MgSiTa2O8 (P2)

This crystal was derived from MgTiTa2O8 (P2; itself made from ScTaO4 by substitution) by replacing Ti by Si.

The geometry is from PBEsol (420 eV cutoff) under symmetry constraints. Single-point runs followed with the hybrid HSE06. Values from the machine-learned potential MACE-MPA-0 follow a separate relaxation.

Computing times, on virtual CPUs of a shared Intel Xeon (Granite Rapids) server
Method | k-points | One run
PBEsol | 5×4×5 | 69 s on 1 CPU
r2SCAN | 5×4×5 | 3.2 min on 2 CPUs
HSE06 | 3×3×3 | 1.8 min on 1 CPU
MACE-MPA-0 | n/a | under 1 s on 1 CPU
One run is the wall time to compute the 12-atom cell from scratch, at fixed geometry with those k-points, plus any analysis of its bands, orbitals and charges, which differs between methods.

The HSE06 k-mesh misses a band edge, which was reached by a step of 0.19 eV along the PBEsol bands.

Property | Method and value
Band gap (eV) | PBEsol gives 3.36, HSE06 gives 4.96
Formation energy (eV/atom) | PBEsol gives −2.845, MACE-MPA-0 gives −2.930
Volume per atom (Å³) | PBEsol gives 10.13, MACE-MPA-0 gives 10.43
Bulk modulus (GPa) | PBEsol gives 206, MACE-MPA-0 gives 186
Harmonic-mean electron mass (m_e) | PBEsol gives 1.654
Harmonic-mean hole mass (m_e) | PBEsol gives 1.83

In PBEsol the gap is indirect; the valence edge is mainly O p; the conduction edge is mainly Ta d.

At 0 K, PBEsol finds no imaginary vibration at the zone centre.

data_MgSiTa2O8
_symmetry_space_group_name_H-M 'P2'
_symmetry_Int_Tables_number 3
_cell_length_a 4.516
_cell_length_b 5.482
_cell_length_c 4.911
_cell_angle_alpha 90
_cell_angle_beta 91.07
_cell_angle_gamma 90
loop_
_atom_site_label
_atom_site_fract_x
_atom_site_fract_y
_atom_site_fract_z
O1 0.7457 0.1301 0.1603
O2 0.7267 0.5934 0.1505
O3 0.281 0.3728 0.2995
O4 0.2091 0.896 0.3322
Mg1 0.5 0.6616 0.5
Si1 0.5 0.348 0
Ta1 0 0.8189 0
Ta2 0 0.1869 0.5

Mg has 6 O at 2.00 to 2.10 Å; Ta has 6 O at 1.91 to 2.21 Å; Si has 6 O at 1.79 to 1.84 Å.